Relaxed structures: Al6Se5S

In a sheet of Al6Se5S, a fraction x of the Al atoms was replaced by Ga. Every composition used one cell of 12 atoms with 6 of these sites, and the atoms and the in-plane lattice relaxed.

A sheet of Al4Ga2Se5S, relaxed in PBEsol (GPAW):
12
Lattice="6.4182 -0.0005 0 -3.2084 5.5551 0 0 0 17.9298" pbc="T T F"
Se 2.167 0.018 6.549
Se 5.351 1.83 6.549
Se 2.121 3.725 6.51
Al 4.268 3.709 7.62
Al 1.081 1.871 7.709
Ga 1.081 5.548 7.852
Ga 4.244 3.71 10.131
Al 1.101 1.907 10.281
Al 1.101 5.517 10.362
S 2.156 3.704 11.305
Se -1.068 1.882 11.432
Se -1.084 5.549 11.432

A sheet of Al2Ga4Se5S, relaxed in PBEsol (GPAW) (doubtful):
12
Lattice="6.4356 -0.0028 0 -3.2191 5.5734 0 0 0 17.8802" pbc="T T F"
Se 2.125 0.02 6.542
Se -1.047 1.878 6.542
Se 2.147 3.693 6.51
Al 1.08 5.568 7.602
Ga 4.281 3.719 7.74
Ga 1.081 1.874 7.832
Ga 1.096 5.544 10.105
Ga 4.255 3.72 10.189
Al 1.103 1.911 10.334
S 2.147 3.735 11.26
Se 5.347 1.851 11.389
Se -1.05 5.568 11.389

A sheet of AlGa5Se5S, relaxed in PBEsol (GPAW):
12
Lattice="6.4427 -0.0026 0 -3.2225 5.5789 0 0 0 17.8554" pbc="T T F"
Se 2.142 0.021 6.534
Se -1.053 1.866 6.534
Se 2.141 3.708 6.505
Ga 4.287 3.722 7.693
Ga 1.081 5.574 7.693
Ga 1.082 1.874 7.792
Ga 4.261 3.724 10.139
Ga 1.095 5.552 10.139
Al 1.104 1.912 10.287
S 2.154 3.731 11.233
Se 5.359 1.864 11.367
Se -1.064 5.573 11.367

A sheet of Ga6Se5S, relaxed in PBEsol (GPAW) (doubtful):
12
Lattice="6.4498 -0.0006 0 -3.2243 5.586 0 0 0 17.8307" pbc="T T F"
Se 2.154 0.007 6.532
Se -1.071 1.869 6.532
Se 2.154 3.731 6.503
Ga 1.085 1.878 7.72
Ga 4.294 3.731 7.72
Ga 1.085 5.583 7.72
Ga 1.1 1.904 10.162
Ga 4.263 3.731 10.162
Ga 1.1 5.557 10.162
S 2.154 3.731 11.222
Se 2.154 0.007 11.349
Se -1.071 1.869 11.349
